Computed properties of Cs2AuBr (R3m)

This crystal was built from Cs2AuI (R3m) by replacing I by Br.

How was it computed?
The geometry is from HSE06 (VASP, 450 eV cutoff) under symmetry constraints. Values from r2SCAN (VASP) and the machine-learned potential PET-MAD-S 1.6 follow a separate relaxation.

Computing times, on virtual CPUs of a shared Intel Xeon server
Method | k-points | One run
HSE06 (VASP) | 3×3×3 | not given
r2SCAN (VASP) | 7×7×7 | not given
rSCAN (GPAW) | 7×7×7 | 8.1 min on 4 CPUs
SCAN+rVV10 (VASP) | 7×7×7 | not given
RS-DDH (VASP) | 4×4×4 | not given
PET-MAD-S 1.6 | n/a | under 1 s on 1 CPU
One run is the wall time to compute the 4-atom cell from scratch, at fixed geometry with those k-points, plus any analysis of its bands, orbitals and charges, which differs between methods. One run of RS-DDH (VASP) leaves out the run for its permittivity. Semilocal runs correct the energies, forces and stresses of HSE06 (VASP) for a coarse k-mesh, and a single run's time leaves them out.

The formation energy's elemental references include the Br2 molecule. The HSE06 k-mesh is coarse, which can put its gap about 0.05 eV off.

What does the calculation predict?
Band gap (eV): HSE06 gives 3.32, r2SCAN gives 3.19
Formation energy (eV/atom): HSE06 gives −1.091, r2SCAN gives −1.197, PET-MAD-S 1.6 gives −1.190
Volume per atom (Å³): HSE06 gives 50.25, r2SCAN gives 48.38, PET-MAD-S 1.6 gives 47.58
Bulk modulus (GPa): PET-MAD-S 1.6 gives 10
Harmonic-mean electron mass (m_e): r2SCAN gives 0.429
Shear modulus (GPa): PET-MAD-S 1.6 gives 5

In HSE06 the gap is indirect; the valence edge is mainly Au s. The hybrid RS-DDH in the program VASP disagrees on the band gap, giving 4.40 eV.

What is known of its stability?
At 0 K, PBEsol in the program Quantum ESPRESSO finds no imaginary vibration at the zone centre.

Where are the atoms?
The crystal is trigonal (R3m). Its primitive cell in JSON:
{"lattice_angstrom": [[-5.0893, 0.0, 0.0], [2.5447, -4.4075, 0.0], [2.5447, 1.4692, 8.9613]], "species": ["Br", "Cs", "Cs", "Au"], "fractional": [[0.1583, 0.5791, 0.7374], [0.9898, 0.9949, 0.9847], [0.659, 0.8295, 0.4885], [0.8238, 0.4119, 0.2357]]}